Relaxed structures: CsCuO

In CsCuO, every Cu atom was replaced by Li, Ag or Au. Each began in the structure of CsCuO, and the atoms and the lattice relaxed within its symmetry.

CsCuO (Cmcm), relaxed in PBE+U+D3 (SIESTA):
{"group": "Cmcm", "cell": {"a": 5.965, "b": 10.629, "c": 5.023}, "sites": [["Cs", "4c", 0, 0.1861, 0.25], ["Cu", "4b", 0, 0.5, 0], ["O", "4c", 0, 0.3709, 0.75]]}

CsLiO (Cmcm), relaxed in PBE+U+D3 (SIESTA):
{"group": "Cmcm", "cell": {"a": 5.534, "b": 10.67, "c": 5.27}, "sites": [["Cs", "4c", 0, 0.2036, 0.25], ["Li", "4b", 0, 0.5, 0], ["O", "4c", 0, 0.3876, 0.75]]}

CsAgO (Cmcm), relaxed in PBE+U+D3 (SIESTA):
{"group": "Cmcm", "cell": {"a": 5.749, "b": 11.329, "c": 5.636}, "sites": [["Ag", "4b", 0, 0.5, 0], ["Cs", "4c", 0, 0.1999, 0.25], ["O", "4c", 0, 0.3644, 0.75]]}

CsAuO (Cmcm), relaxed in PBE+U+D3 (SIESTA):
{"group": "Cmcm", "cell": {"a": 5.84, "b": 10.628, "c": 5.985}, "sites": [["Au", "4b", 0, 0.5, 0], ["Cs", "4c", 0, 0.1877, 0.75], ["O", "4c", 0, 0.3676, 0.25]]}
